Hexagonal LaTiZr6 from first principles

LaTiZr6 was derived from ScHfZr6 (P-6m2) by replacing Hf by Ti, then replacing Sc by La.

The geometry is from r2SCAN (VASP, 500 eV cutoff) under symmetry constraints. Single-point runs followed with LDA (Quantum ESPRESSO). Values from PBEsol (VASP) and the machine-learned potential MACE-MPA-0 follow a separate relaxation.

Computing times, on virtual CPUs of a shared Intel Xeon server
Method | k-points | One run
r2SCAN (VASP) | 6×6×7 | not given
r2SCAN (GPAW) | 6×6×7 | 7.2 min on 4 CPUs
PBEsol (VASP) | 6×6×7 | not given
LDA (Quantum ESPRESSO) | 6×6×7 | not given
SCAN+rVV10 (VASP) | 6×6×7 | not given
MACE-MPA-0 | n/a | under 1 s on 1 CPU
One run is the wall time to compute the 8-atom cell from scratch, at fixed geometry with those k-points, plus any analysis of its bands, orbitals and charges, which differs between methods.

The density of states is a broadened average over interpolated bands, and can be 20% or more from the value at the Fermi level itself.

Property | Method and value
Formation energy (eV/atom) | r2SCAN gives 0.154, PBEsol gives 0.138, MACE-MPA-0 gives 0.136
Volume per atom (Å³) | r2SCAN gives 23.93, PBEsol gives 22.77, MACE-MPA-0 gives 23.61
Bulk modulus (GPa) | MACE-MPA-0 gives 74
Density of states at E_F (states/eV per atom) | r2SCAN gives 0.86, PBEsol gives 1.05, LDA gives 1.05

It has no band gap in r2SCAN, and the states at the Fermi level are mainly Zr d.

At 0 K, MACE-MPA-0 finds no imaginary vibration in a supercell of 64 atoms. In r2SCAN it is unstable against its elements.

data_LaTiZr6
_symmetry_space_group_name_H-M 'P-6m2'
_symmetry_Int_Tables_number 187
_cell_length_a 6.527
_cell_length_b 6.527
_cell_length_c 5.189
_cell_angle_alpha 90
_cell_angle_beta 90
_cell_angle_gamma 120
loop_
_atom_site_label
_atom_site_fract_x
_atom_site_fract_y
_atom_site_fract_z
La1 0.6667 0.3333 0
Zr1 0.1643 0.3285 0
Zr2 0.0151 0.5076 0.5
Ti1 0 0 0.5